Relaxed structures: CaPd2Sn

In CaPd2Sn, every Pd atom was replaced by Cu, Ag or Pt. Each began in the structure of CaPd2Sn, and the atoms and the lattice relaxed within its symmetry.

CaPd2Sn (P4/mmm), relaxed in PBEsol (our DFT code):
{"group": "P4/mmm", "cell": {"a": 4.675, "c": 3.403}, "sites": [["Ca", "1a", 0, 0, 0], ["Pd", "2e", 0, 0.5, 0.5], ["Sn", "1c", 0.5, 0.5, 0]]}

CaPd2Sn (P4/mmm), relaxed in LDA (VASP):
{"group": "P4/mmm", "cell": {"a": 4.627, "c": 3.368}, "sites": [["Ca", "1a", 0, 0, 0], ["Pd", "2e", 0, 0.5, 0.5], ["Sn", "1c", 0.5, 0.5, 0]]}

CaPd2Sn (P4/mmm), relaxed in vdW-DF3-opt2 (Quantum ESPRESSO):
{"group": "P4/mmm", "cell": {"a": 4.684, "c": 3.476}, "sites": [["Ca", "1a", 0, 0, 0], ["Pd", "2e", 0, 0.5, 0.5], ["Sn", "1c", 0.5, 0.5, 0]]}

CaPd2Sn (P4/mmm), relaxed in r2SCAN+SOC (our DFT code):
{"group": "P4/mmm", "cell": {"a": 4.697, "c": 3.459}, "sites": [["Ca", "1a", 0, 0, 0], ["Pd", "2e", 0, 0.5, 0.5], ["Sn", "1c", 0.5, 0.5, 0]]}

CaPd2Sn (P4/mmm), relaxed in HSE06 (our DFT code):
{"group": "P4/mmm", "cell": {"a": 4.753, "c": 3.4}, "sites": [["Ca", "1a", 0, 0, 0], ["Pd", "2e", 0, 0.5, 0.5], ["Sn", "1c", 0.5, 0.5, 0]]}

CaCu2Sn (P4/mmm), unstable to distortion according to a learned potential, relaxed in PBEsol (our DFT code):
{"group": "P4/mmm", "cell": {"a": 4.432, "c": 3.764}, "sites": [["Ca", "1a", 0, 0, 0], ["Cu", "2e", 0, 0.5, 0.5], ["Sn", "1c", 0.5, 0.5, 0]]}

CaCu2Sn (P4/mmm), unstable to distortion according to a learned potential, relaxed in LDA (VASP):
{"group": "P4/mmm", "cell": {"a": 4.379, "c": 3.713}, "sites": [["Ca", "1a", 0, 0, 0], ["Cu", "2e", 0, 0.5, 0.5], ["Sn", "1c", 0.5, 0.5, 0]]}

CaCu2Sn (P4/mmm), unstable to distortion according to a learned potential, relaxed in vdW-DF3-opt2 (Quantum ESPRESSO):
{"group": "P4/mmm", "cell": {"a": 4.465, "c": 3.8}, "sites": [["Ca", "1a", 0, 0, 0], ["Cu", "2e", 0, 0.5, 0.5], ["Sn", "1c", 0.5, 0.5, 0]]}

CaCu2Sn (P4/mmm), unstable to distortion according to a learned potential, relaxed in r2SCAN+SOC (our DFT code):
{"group": "P4/mmm", "cell": {"a": 4.457, "c": 3.83}, "sites": [["Ca", "1a", 0, 0, 0], ["Cu", "2e", 0, 0.5, 0.5], ["Sn", "1c", 0.5, 0.5, 0]]}

CaCu2Sn (P4/mmm), unstable to distortion according to a learned potential, relaxed in HSE06 (our DFT code):
{"group": "P4/mmm", "cell": {"a": 4.534, "c": 3.844}, "sites": [["Ca", "1a", 0, 0, 0], ["Cu", "2e", 0, 0.5, 0.5], ["Sn", "1c", 0.5, 0.5, 0]]}

CaAg2Sn (P4/mmm), unstable to distortion according to a learned potential, relaxed in PBEsol (our DFT code):
{"group": "P4/mmm", "cell": {"a": 4.552, "c": 4.129}, "sites": [["Ag", "2e", 0, 0.5, 0.5], ["Ca", "1a", 0, 0, 0], ["Sn", "1c", 0.5, 0.5, 0]]}

CaAg2Sn (P4/mmm), unstable to distortion according to a learned potential, relaxed in LDA (VASP):
{"group": "P4/mmm", "cell": {"a": 4.489, "c": 4.074}, "sites": [["Ag", "2e", 0, 0.5, 0.5], ["Ca", "1a", 0, 0, 0], ["Sn", "1c", 0.5, 0.5, 0]]}

CaAg2Sn (P4/mmm), unstable to distortion according to a learned potential, relaxed in vdW-DF3-opt2 (Quantum ESPRESSO):
{"group": "P4/mmm", "cell": {"a": 4.576, "c": 4.163}, "sites": [["Ag", "2e", 0, 0.5, 0.5], ["Ca", "1a", 0, 0, 0], ["Sn", "1c", 0.5, 0.5, 0]]}

CaAg2Sn (P4/mmm), unstable to distortion according to a learned potential, relaxed in r2SCAN+SOC (our DFT code):
{"group": "P4/mmm", "cell": {"a": 4.589, "c": 4.21}, "sites": [["Ag", "2e", 0, 0.5, 0.5], ["Ca", "1a", 0, 0, 0], ["Sn", "1c", 0.5, 0.5, 0]]}

CaAg2Sn (P4/mmm), unstable to distortion according to a learned potential, relaxed in HSE06 (our DFT code):
{"group": "P4/mmm", "cell": {"a": 4.631, "c": 4.244}, "sites": [["Ag", "2e", 0, 0.5, 0.5], ["Ca", "1a", 0, 0, 0], ["Sn", "1c", 0.5, 0.5, 0]]}

CaPt2Sn (P4/mmm), relaxed in PBEsol (our DFT code):
{"group": "P4/mmm", "cell": {"a": 4.549, "c": 3.6}, "sites": [["Ca", "1a", 0, 0, 0], ["Pt", "2e", 0, 0.5, 0.5], ["Sn", "1c", 0.5, 0.5, 0]]}

CaPt2Sn (P4/mmm), relaxed in LDA (VASP):
{"group": "P4/mmm", "cell": {"a": 4.51, "c": 3.577}, "sites": [["Ca", "1a", 0, 0, 0], ["Pt", "2e", 0, 0.5, 0.5], ["Sn", "1c", 0.5, 0.5, 0]]}

CaPt2Sn (P4/mmm), relaxed in vdW-DF3-opt2 (Quantum ESPRESSO):
{"group": "P4/mmm", "cell": {"a": 4.587, "c": 3.618}, "sites": [["Ca", "1a", 0, 0, 0], ["Pt", "2e", 0, 0.5, 0.5], ["Sn", "1c", 0.5, 0.5, 0]]}

CaPt2Sn (P4/mmm), relaxed in r2SCAN+SOC (our DFT code):
{"group": "P4/mmm", "cell": {"a": 4.577, "c": 3.629}, "sites": [["Ca", "1a", 0, 0, 0], ["Pt", "2e", 0, 0.5, 0.5], ["Sn", "1c", 0.5, 0.5, 0]]}

CaPt2Sn (P4/mmm), relaxed in HSE06 (our DFT code):
{"group": "P4/mmm", "cell": {"a": 4.625, "c": 3.563}, "sites": [["Ca", "1a", 0, 0, 0], ["Pt", "2e", 0, 0.5, 0.5], ["Sn", "1c", 0.5, 0.5, 0]]}

CaCu2Sn (P4/mmm), held on the lattice of CaPd2Sn, relaxed in r2SCAN (our DFT code):
{"group": "P4/mmm", "cell": {"a": 4.706, "c": 3.447}, "sites": [["Ca", "1a", 0, 0, 0], ["Cu", "2e", 0, 0.5, 0.5], ["Sn", "1c", 0.5, 0.5, 0]]}

CaCu2Sn (P4/mmm), held on the lattice of CaPd2Sn, relaxed in PBEsol (our DFT code):
{"group": "P4/mmm", "cell": {"a": 4.675, "c": 3.403}, "sites": [["Ca", "1a", 0, 0, 0], ["Cu", "2e", 0, 0.5, 0.5], ["Sn", "1c", 0.5, 0.5, 0]]}

CaCu2Sn (P4/mmm), held on the lattice of CaPd2Sn, relaxed in LDA (VASP):
{"group": "P4/mmm", "cell": {"a": 4.627, "c": 3.368}, "sites": [["Ca", "1a", 0, 0, 0], ["Cu", "2e", 0, 0.5, 0.5], ["Sn", "1c", 0.5, 0.5, 0]]}

CaCu2Sn (P4/mmm), held on the lattice of CaPd2Sn, relaxed in vdW-DF3-opt2 (Quantum ESPRESSO):
{"group": "P4/mmm", "cell": {"a": 4.684, "c": 3.476}, "sites": [["Ca", "1a", 0, 0, 0], ["Cu", "2e", 0, 0.5, 0.5], ["Sn", "1c", 0.5, 0.5, 0]]}

CaCu2Sn (P4/mmm), held on the lattice of CaPd2Sn, relaxed in r2SCAN+SOC (our DFT code):
{"group": "P4/mmm", "cell": {"a": 4.697, "c": 3.459}, "sites": [["Ca", "1a", 0, 0, 0], ["Cu", "2e", 0, 0.5, 0.5], ["Sn", "1c", 0.5, 0.5, 0]]}

CaCu2Sn (P4/mmm), held on the lattice of CaPd2Sn, relaxed in HSE06 (our DFT code):
{"group": "P4/mmm", "cell": {"a": 4.753, "c": 3.4}, "sites": [["Ca", "1a", 0, 0, 0], ["Cu", "2e", 0, 0.5, 0.5], ["Sn", "1c", 0.5, 0.5, 0]]}
